Relaxed structures: TaNbS3Se

One point defect at a time was put into TaNbS3Se: Se vacancy; C interstitial. The perfect cell has 24 atoms. Its lattice was held, and the atoms relaxed.

TaNbS3Se (P3m1), relaxed in rev-vdW-DF2 (Quantum ESPRESSO):
{"group": "P3m1", "cell": {"a": 3.354, "c": 12.169}, "sites": [["Nb", "1b", "1/3", "2/3", 0.7391], ["S", "1a", 0, 0, 0.6133], ["S", "1c", "2/3", "1/3", 0.1273], ["S", "1c", "2/3", "1/3", 0.3833], ["Se", "1a", 0, 0, 0.8819], ["Ta", "1b", "1/3", "2/3", 0.2551]]}

A neutral Se vacancy in TaNbS3Se (P3m1), 24-atom cell, relaxed in rev-vdW-DF2 (Quantum ESPRESSO):
{"group": "P3m1", "cell": {"a": 6.708, "c": 12.169}, "sites": [["Nb", "1a", 0, 0, 0.2611], ["Nb", "3d", 0.516, 0.032, 0.2629], ["S", "1b", "1/3", "2/3", 0.3536], ["S", "1c", "2/3", "1/3", 0.6197], ["S", "1c", "2/3", "1/3", 0.8734], ["S", "3d", 0.1666, 0.3331, 0.6181], ["S", "3d", 0.1666, 0.3332, 0.8747], ["S", "3d", 0.3335, 0.1668, 0.3926], ["Se", "3d", 0.3315, 0.1658, 0.1162], ["Ta", "1a", 0, 0, 0.7463], ["Ta", "3d", 0.0028, 0.5014, 0.7464]]}

A neutral C interstitial in TaNbS3Se (P3m1), 24-atom cell, relaxed in rev-vdW-DF2 (Quantum ESPRESSO):
{"group": "P3m1", "cell": {"a": 6.708, "c": 12.169}, "sites": [["C", "1a", 0, 0, 0.1021], ["Nb", "1a", 0, 0, 0.273], ["Nb", "3d", 0.0033, 0.5016, 0.2575], ["S", "1b", "1/3", "2/3", 0.3836], ["S", "1c", "2/3", "1/3", 0.6153], ["S", "1c", "2/3", "1/3", 0.8635], ["S", "3d", 0.1652, 0.3305, 0.6105], ["S", "3d", 0.1662, 0.3324, 0.868], ["S", "3d", 0.3418, 0.1709, 0.3874], ["Se", "1b", "1/3", "2/3", 0.1161], ["Se", "3d", 0.3359, 0.168, 0.1053], ["Ta", "1a", 0, 0, 0.7394], ["Ta", "3d", 0.0105, 0.5052, 0.7387]]}
